Relaxed structures: In2Al2AsSb3

One point defect at a time was put into In2Al2AsSb3: Al vacancy (site 1 of 4); Al-on-In antisite (site 4 of 4); Sb vacancy (site 3 of 6). The perfect cell has 32 atoms. Its lattice was held, and the atoms relaxed.

In2Al2AsSb3 (Pm), relaxed in r2SCAN:
{"group": "Pm", "cell": {"a": 8.834, "b": 4.414, "c": 12.474, "beta": 90.02}, "sites": [["Al", "1b", 0.5014, 0.5, 0.5016], ["Al", "1b", 0.5119, 0.5, 0.0055], ["Al", "1b", 0.9867, 0.5, 0.9939], ["Al", "1b", 0.9989, 0.5, 0.4984], ["As", "1a", 0.505, 0, 0.1093], ["As", "1b", 0.7457, 0.5, 0.8895], ["In", "1a", 0.2511, 0, 0.7532], ["In", "1a", 0.2628, 0, 0.2381], ["In", "1a", 0.739, 0, 0.2425], ["In", "1a", 0.7478, 0, 0.7658], ["Sb", "1a", 0.5039, 0, 0.6211], ["Sb", "1a", 0.9956, 0, 0.621], ["Sb", "1a", 0.9968, 0, 0.1124], ["Sb", "1b", 0.2528, 0.5, 0.8897], ["Sb", "1b", 0.2534, 0.5, 0.3785], ["Sb", "1b", 0.7471, 0.5, 0.3796]]}

A neutral Al vacancy (site 1 of 4) in In2Al2AsSb3 (Pm), 32-atom cell, relaxed in r2SCAN:
31
Lattice="0 8.827 0 -8.8341 0 -0.0019 0.0027 -4.4135 12.4742" pbc="T T T"
Al -4.571 0 0.078
Al -4.477 4.414 0.084
Sb -0.094 2.401 1.139
Sb -0.094 6.426 1.139
As -4.502 2.204 1.378
As -4.502 6.623 1.378
In -2.301 2.194 2.916
In -6.669 2.273 2.912
In -6.669 6.554 2.912
In -2.301 6.633 2.916
Sb -6.697 0 4.618
Sb -2.241 0 4.705
Sb -2.22 4.414 4.696
Sb -6.6 4.414 4.75
Al -4.491 0 6.183
Al -0.006 0 6.233
Al -4.377 4.414 6.279
Al 0.001 4.414 6.25
Sb -8.742 -2.196 7.787
Sb -4.395 -2.165 7.762
Sb -8.742 2.196 7.787
Sb -4.395 2.165 7.762
In -2.151 -2.088 9.494
In -2.151 2.088 9.494
In -6.54 -2.14 9.63
In -6.54 2.14 9.63
As -6.61 4.414 11.088
Sb -2.277 4.414 11.081
As -6.517 0 11.194
Sb -1.959 0 11.481
Al -8.76 4.414 12.401

A neutral Al vacancy (site 1 of 4) in In2Al2AsSb3 (Pm), 32-atom cell, relaxed in PBE:
31
Lattice="0 8.9151 0 -8.9268 0 -0.0024 0.0034 -4.4575 12.6062" pbc="T T T"
Al -4.614 0 0.076
Al -4.529 4.458 0.076
Sb -0.082 2.457 1.129
Sb -0.082 6.458 1.129
As -4.543 2.228 1.388
As -4.543 6.687 1.388
In -2.308 2.218 2.94
In -6.737 2.291 2.943
In -6.737 6.624 2.943
In -2.308 6.697 2.94
Sb -6.766 0 4.678
Sb -2.247 4.458 4.75
Sb -2.26 0 4.754
Sb -6.675 4.458 4.802
Al -4.533 0 6.246
Al -0.008 0 6.303
Al -4.429 4.458 6.342
Al -0.003 4.458 6.316
Sb -4.445 -2.188 7.838
Sb -4.445 2.188 7.838
Sb -8.834 -2.219 7.866
Sb -8.834 2.219 7.866
In -2.178 -2.112 9.592
In -2.178 2.112 9.592
In -6.61 -2.156 9.738
In -6.61 2.156 9.738
As -6.682 4.458 11.213
Sb -2.287 4.458 11.214
As -6.623 0 11.343
Sb -1.993 0 11.597
Al -8.845 4.458 12.559

A neutral Al-on-In antisite (site 4 of 4) in In2Al2AsSb3 (Pm), 32-atom cell, relaxed in r2SCAN:
32
Lattice="0 8.827 0 -8.8341 0 -0.0019 0.0027 -4.4135 12.4742" pbc="T T T"
Al -4.509 0.017 0.046
Al -4.509 4.397 0.046
As -4.442 6.62 1.33
Sb -8.794 2.207 1.417
As -4.469 2.207 1.379
Sb -8.827 6.62 1.359
In -2.319 2.207 2.974
In -6.533 6.62 2.979
In -2.32 6.62 2.965
In -6.527 2.207 3.073
Sb -2.237 -0.004 4.724
Sb -2.237 4.418 4.724
Sb -6.598 -0.036 4.754
Sb -6.598 4.45 4.754
Al 0 -0.021 6.24
Al 0 4.435 6.24
Al -4.417 -0.023 6.278
Al -4.417 4.436 6.278
Sb -8.792 2.207 7.74
Sb -4.45 2.207 7.741
Sb -4.363 -2.207 7.828
Sb -0.046 -2.207 7.828
Al -2.219 -2.207 9.396
In -2.216 2.207 9.398
In -6.604 -2.207 9.548
In -6.603 2.207 9.549
Sb -2.231 -0.087 11.016
Sb -2.231 4.501 11.016
As -6.585 -0.002 11.092
As -6.585 4.415 11.092
Al -8.728 -0.02 12.374
Al -8.728 4.433 12.374

A neutral Al-on-In antisite (site 4 of 4) in In2Al2AsSb3 (Pm), 32-atom cell, relaxed in PBE:
32
Lattice="0 8.9151 0 -8.9268 0 -0.0024 0.0034 -4.4575 12.6062" pbc="T T T"
Al -4.555 0.018 0.043
Al -4.555 4.44 0.043
As -4.486 6.686 1.342
Sb -8.886 2.229 1.428
As -4.515 2.229 1.393
Sb -8.921 6.686 1.368
In -2.341 2.229 3.008
In -6.603 6.686 3.009
In -2.342 6.686 3
In -6.597 2.229 3.108
Sb -6.669 -0.038 4.811
Sb -2.26 -0.004 4.781
Sb -6.669 4.496 4.811
Sb -2.26 4.462 4.781
Al -4.463 -0.024 6.343
Al -0.001 -0.023 6.309
Al -4.463 4.482 6.343
Al -0.001 4.48 6.309
Sb -8.885 2.229 7.816
Sb -4.493 2.229 7.816
Sb -4.404 -2.229 7.909
Sb -0.051 -2.229 7.91
Al -2.242 -2.229 9.494
In -2.238 2.229 9.495
In -6.673 -2.229 9.646
In -6.671 2.229 9.644
Sb -2.253 -0.091 11.131
Sb -2.253 4.549 11.131
As -6.656 -0.001 11.211
As -6.656 4.459 11.211
Al -8.821 -0.021 12.505
Al -8.821 4.478 12.505

A neutral Sb vacancy (site 3 of 6) in In2Al2AsSb3 (Pm), 32-atom cell, relaxed in r2SCAN:
31
Lattice="0 8.827 0 -8.8341 0 -0.0019 0.0027 -4.4135 12.4742" pbc="T T T"
Al -4.437 0.047 0.039
Al -4.437 4.366 0.039
Sb -8.833 6.62 1.344
As -4.423 6.62 1.319
Sb -8.817 2.207 1.432
As -4.526 2.207 1.436
In -2.34 2.207 2.983
In -6.547 6.62 2.989
In -2.322 6.62 2.97
In -6.621 2.207 3.169
Sb -2.349 -0.009 4.747
Sb -2.349 4.422 4.747
Sb -6.792 -0.077 4.843
Sb -6.792 4.491 4.843
Al -4.557 -0.003 6.27
Al -4.557 4.417 6.27
Al -0.21 -0.072 6.388
Al -0.21 4.486 6.388
Sb -4.265 -2.207 7.741
Sb -4.419 2.207 7.76
Sb -0.045 2.207 7.814
In -1.444 -2.207 8.617
In -6.599 2.207 9.5
In -2.244 2.207 9.557
In -6.112 -2.207 9.84
Sb -2.183 -0.243 10.885
Sb -2.183 4.657 10.885
As -6.58 0.045 11.137
As -6.58 4.369 11.137
Al -8.783 -0.033 12.362
Al -8.783 4.447 12.362

A neutral Sb vacancy (site 3 of 6) in In2Al2AsSb3 (Pm), 32-atom cell, relaxed in PBE:
31
Lattice="0 8.9151 0 -8.9268 0 -0.0024 0.0034 -4.4575 12.6062" pbc="T T T"
Al -4.49 0.05 0.036
Al -4.49 4.408 0.036
As -4.472 6.686 1.327
Sb -8.91 2.229 1.445
As -4.574 2.229 1.444
Sb -0.004 6.686 1.36
In -2.366 2.229 3.014
In -6.615 6.686 3.01
In -2.353 6.686 3.003
In -6.686 2.229 3.194
Sb -2.379 -0.01 4.805
Sb -2.379 4.467 4.805
Sb -6.839 -0.077 4.887
Sb -6.839 4.534 4.887
Al -4.601 -0.007 6.353
Al -0.192 -0.039 6.406
Al -4.601 4.464 6.353
Al -0.192 4.496 6.406
Sb -4.308 -2.229 7.837
Sb -4.453 2.229 7.846
Sb -0.049 2.229 7.895
In -1.453 -2.229 8.733
In -6.665 2.229 9.597
In -2.264 2.229 9.678
In -6.195 -2.229 9.946
Sb -2.214 -0.258 11.008
Sb -2.214 4.716 11.008
As -6.659 0.05 11.263
As -6.659 4.407 11.263
Al -8.887 -0.032 12.495
Al -8.887 4.49 12.495
